Computed properties of TaAgCu2 (Fm-3m)

This crystal was derived from TaRuCu2 (I4/mmm) by replacing Ru by Ag.

The geometry is from r2SCAN (our DFT code, 500 eV cutoff) under symmetry constraints. Values from PBEsol (our DFT code) follow a separate relaxation.

Computing times, on virtual CPUs of a shared AMD EPYC server
Method | k-points | One run
r2SCAN (our DFT code) | 11×11×11 | 47 s on 1 CPU
PBEsol (our DFT code) | 11×11×11 | 17 s on 1 CPU
SCAN (VASP) | 11×11×11 | not given
HLE17 (VASP) | 11×11×11 | not given
HSE06 (our DFT code) | 9×9×9 | 42 s on 4 CPUs
One run is the wall time to compute the 4-atom cell from scratch, at fixed geometry with those k-points, plus any analysis of its bands, orbitals and charges, which differs between methods.

The cell's proportions changed by 58% as it relaxed. The plasma energy is the unscreened one, from the bands' slopes on the Fermi surface, which was sampled on a fine grid of its own, and not on the k-mesh. It is not the plasmon's energy, which is shifted by transitions between bands. Among metals that have been measured, Drude fits to optical data mostly come within 10% of such values for simple and noble metals. They are up to about 40% lower for transition metals and their compounds, and lower still for strongly correlated ones. Spin-orbit coupling can matter with Ta: in tests on metals with 5d elements, it lowered the plasma energy by 5% typically and 17% at most. The resistivity is only the part that phonons cause in a perfect, ordered crystal, by the Boltzmann equation with harmonic phonons and no thermal expansion. In tests, half of 74 compounds measured 1.1 to 2 times r2SCAN's value, or 1.2 to 2.1 times PBEsol's, in part from their defects. A quarter measured more, carbides often several times as much, and a few about a third less than was computed. Spin-orbit coupling is left out, and can matter with Ta: in tests with Ta, W, Re, Ir and Pt, leaving it out put the resistivity 4 to 36% low.

data_TaAgCu2
_symmetry_space_group_name_H-M 'Fm-3m'
_symmetry_Int_Tables_number 225
_cell_length_a 6.107
_cell_length_b 6.107
_cell_length_c 6.107
_cell_angle_alpha 90
_cell_angle_beta 90
_cell_angle_gamma 90
loop_
_atom_site_label
_atom_site_fract_x
_atom_site_fract_y
_atom_site_fract_z
Cu1 0.25 0.25 0.25
Ag1 0 0 0.5
Ta1 0 0 0

Property | r2SCAN | PBEsol
Formation energy (eV/atom) | 0.237 | 0.187
Volume per atom (Å³) | 14.24 | 14.03
Resistivity from phonons at 300 K (mean over directions), in μΩ cm | 25.9 | 28.5
Drude plasma energy (mean over directions), in eV | 4.06 | 4.02

It has no band gap in r2SCAN. It has none in HSE06 either. Local-orbital vdW-DF in the program SIESTA disagrees on the volume per atom, giving 15.27 Å³.

At 0 K, r2SCAN finds no imaginary vibration in a supercell of 256 atoms. In r2SCAN it is unstable against its elements.